Relaxed structures: HfZrGa2

Films of HfZrGa2 with (110) faces were cut to different thicknesses. Each has the bulk's composition, and bare surfaces. The in-plane lattice was held at the bulk's, and all atoms relaxed.

The (110) surface of HfZrGa2 (I41md), 4.1 Å film, relaxed in PBEsol:
12
Lattice="5.4041 -0.0007 0 -2.7003 10.0886 0 0 0 15.7004" pbc="T T F"
Ga 0.96 4.481 6.279
Ga -1.208 7.913 6.364
Zr 1.465 7.207 6.633
Hf 3.683 5.163 6.682
Zr 0.009 2.205 7.643
Hf 0.052 9.844 7.872
Ga 2.684 2.619 8.014
Ga 2.765 9.527 8.098
Hf 1.604 5.097 8.915
Zr -1.398 7.092 9.066
Ga -1.054 4.273 9.232
Ga 1.257 7.835 9.403

The (110) surface of HfZrGa2 (I41md), 4.1 Å film, relaxed in r2SCAN:
12
Lattice="5.4448 -0.0008 0 -2.7208 10.1539 0 0 0 15.7004" pbc="T T F"
Ga 1.142 4.447 6.241
Ga -1.183 7.962 6.424
Zr 1.516 7.193 6.571
Hf 3.87 5.183 6.7
Zr -0.006 2.271 7.686
Hf 0.028 9.95 7.903
Ga 2.686 2.672 8.011
Ga 2.749 9.593 7.967
Hf 1.521 5.117 8.914
Zr -1.477 7.127 9.135
Ga 4.275 4.321 9.314
Ga 1.225 7.895 9.336

The (110) surface of HfZrGa2 (I41md), 5.4 Å film, relaxed in PBEsol:
16
Lattice="5.4041 -0.0007 0 -2.7003 10.0886 0 0 0 17.0502" pbc="T T F"
Ga 2.788 2.616 6.715
Ga 1.27 4.55 6.708
Ga -1.264 7.66 6.715
Ga 2.622 9.594 6.707
Zr 0.043 2.141 7.529
Zr 1.394 7.185 7.529
Hf 4.008 5.023 7.557
Hf -0.044 10.068 7.557
Zr 2.744 2.14 9.521
Hf 1.306 5.024 9.494
Zr -1.307 7.185 9.521
Hf 2.658 10.068 9.493
Ga 0.086 2.616 10.335
Ga 3.972 4.55 10.343
Ga 1.438 7.66 10.335
Ga -0.08 9.595 10.342

The (110) surface of HfZrGa2 (I41md), 5.4 Å film, relaxed in r2SCAN:
16
Lattice="5.4448 -0.0008 0 -2.7208 10.1539 0 0 0 17.0502" pbc="T T F"
Ga 1.269 4.573 6.674
Ga -1.26 7.717 6.682
Ga 2.665 9.649 6.748
Ga 2.788 2.64 6.75
Zr 0.033 2.166 7.522
Hf 4.021 5.064 7.499
Zr 1.42 7.223 7.466
Hf -0.039 10.121 7.558
Hf 1.322 5.044 9.492
Zr -1.327 7.243 9.528
Zr 2.781 2.146 9.584
Hf 2.66 10.14 9.551
Ga 4.025 4.572 10.302
Ga 1.428 7.717 10.3
Ga 0.101 2.64 10.368
Ga -0.091 9.65 10.376

The (110) surface of HfZrGa2 (I41md), 6.8 Å film, relaxed in PBEsol:
20
Lattice="5.4041 -0.0007 0 -2.7003 10.0886 0 0 0 18.4008" pbc="T T F"
Ga 1.203 4.328 6.439
Ga -1.205 7.894 6.445
Zr 1.399 7.058 6.604
Hf 3.993 5.165 6.672
Ga 2.77 2.734 7.556
Ga 2.623 9.468 7.561
Zr 0.095 2.158 8.079
Hf -0.1 10.044 8.126
Ga 4.053 4.329 9.2
Hf 1.351 5.081 9.2
Zr -1.349 7.142 9.2
Ga 1.353 7.845 9.2
Zr 2.607 2.158 10.321
Hf -2.597 10.044 10.275
Ga -0.067 2.735 10.844
Ga 0.083 9.468 10.84
Hf -1.289 5.165 11.729
Zr 1.305 7.058 11.797
Ga 1.501 4.328 11.962
Ga -1.494 7.894 11.954

The (110) surface of HfZrGa2 (I41md), 6.8 Å film, relaxed in r2SCAN:
20
Lattice="5.4448 -0.0008 0 -2.7208 10.1539 0 0 0 18.4008" pbc="T T F"
Ga 1.231 4.368 6.409
Ga -1.233 7.934 6.415
Zr 1.396 7.119 6.582
Hf 4.04 5.182 6.653
Ga 2.778 2.764 7.56
Ga 2.656 9.518 7.566
Zr 0.088 2.182 8.052
Hf -0.094 10.098 8.104
Ga 4.083 4.359 9.2
Hf 1.361 5.101 9.2
Zr -1.359 7.201 9.2
Ga 1.363 7.895 9.2
Zr 2.634 2.182 10.349
Hf -2.623 10.098 10.297
Ga -0.056 2.765 10.84
Ga 0.071 9.517 10.835
Hf -1.315 5.182 11.748
Zr 1.328 7.12 11.819
Ga 1.493 4.368 11.991
Ga -1.487 7.934 11.986

The (110) surface of HfZrGa2 (I41md), 8.1 Å film, relaxed in PBEsol:
24
Lattice="5.4041 -0.0007 0 -2.7003 10.0886 0 0 0 19.7505" pbc="T T F"
Ga 1.162 4.376 6.477
Ga -1.174 7.88 6.472
Zr 1.452 7.098 6.626
Hf 3.917 5.16 6.677
Ga 2.711 2.734 7.628
Ga 2.687 9.463 7.672
Zr 0.029 2.139 7.895
Hf -0.032 10.048 7.963
Ga 4.056 4.341 9.191
Ga 1.381 7.821 9.214
Hf 1.392 5.05 9.263
Zr -1.358 7.146 9.265
Hf 0.04 0.006 10.487
Zr 2.695 2.101 10.486
Ga 0.029 2.777 10.536
Ga 0.004 9.386 10.56
Hf 4.02 5.003 11.787
Zr 1.381 7.183 11.856
Ga 1.335 4.419 12.078
Ga -1.341 7.779 12.122
Hf 2.565 0.117 13.073
Zr 0.101 2.055 13.125
Ga 2.878 2.835 13.278
Ga 2.514 9.42 13.274

The (110) surface of HfZrGa2 (I41md), 8.1 Å film, relaxed in r2SCAN:
24
Lattice="5.4448 -0.0008 0 -2.7208 10.1539 0 0 0 19.7505" pbc="T T F"
Ga 1.213 4.405 6.437
Ga -1.209 7.926 6.451
Zr 1.439 7.148 6.609
Hf 3.993 5.179 6.665
Ga 2.747 2.75 7.578
Ga 2.693 9.528 7.634
Zr 0.04 2.169 7.878
Hf -0.046 10.1 7.943
Ga 4.07 4.367 9.197
Ga 1.391 7.881 9.215
Hf 1.389 5.082 9.254
Zr -1.375 7.195 9.268
Hf 0.027 0.005 10.496
Zr 2.707 2.118 10.482
Ga 0.029 2.805 10.536
Ga -0.013 9.444 10.554
Hf 4.037 5.023 11.808
Zr 1.402 7.246 11.873
Ga 1.331 4.451 12.117
Ga -1.335 7.827 12.172
Hf 2.631 0.102 13.085
Zr 0.077 2.071 13.142
Ga 2.874 2.848 13.299
Ga 2.575 9.482 13.313
